Relaxed structures: Pt

The crystal structure of Pt was changed from fcc to P63/mmc, I4/mmm or R-3m. The composition was held, and the atoms and the lattice relaxed within each structure's symmetry.

Pt (Fm-3m), relaxed in vdW-DF3-opt1 (Quantum ESPRESSO):
{"group": "Fm-3m", "cell": {"a": 3.933}, "sites": [["Pt", "4a", 0, 0, 0]]}

Pt (I4/mmm), relaxed in vdW-DF3-opt1 (Quantum ESPRESSO):
{"group": "I4/mmm", "cell": {"a": 3.367, "c": 2.713}, "sites": [["Pt", "2a", 0, 0, 0]]}
